Relaxed structures: Cd4SSeTe2

In Cd4SSeTe2, every Cd atom was replaced by Mg, Zn or Hg. Each began in the structure of Cd4SSeTe2, and the atoms and the lattice relaxed within its symmetry.

Hg4SSeTe2 (P4/mmm), held on the lattice of Cd4SSeTe2, relaxed in PBE (VASP):
{"group": "P4/mmm", "cell": {"a": 4.164, "c": 11.843}, "sites": [["Hg", "1c", 0.5, 0.5, 0], ["Hg", "1d", 0.5, 0.5, 0.5], ["Hg", "2g", 0, 0, 0.2412], ["S", "1a", 0, 0, 0], ["Se", "1b", 0, 0, 0.5], ["Te", "2h", 0.5, 0.5, 0.2454]]}
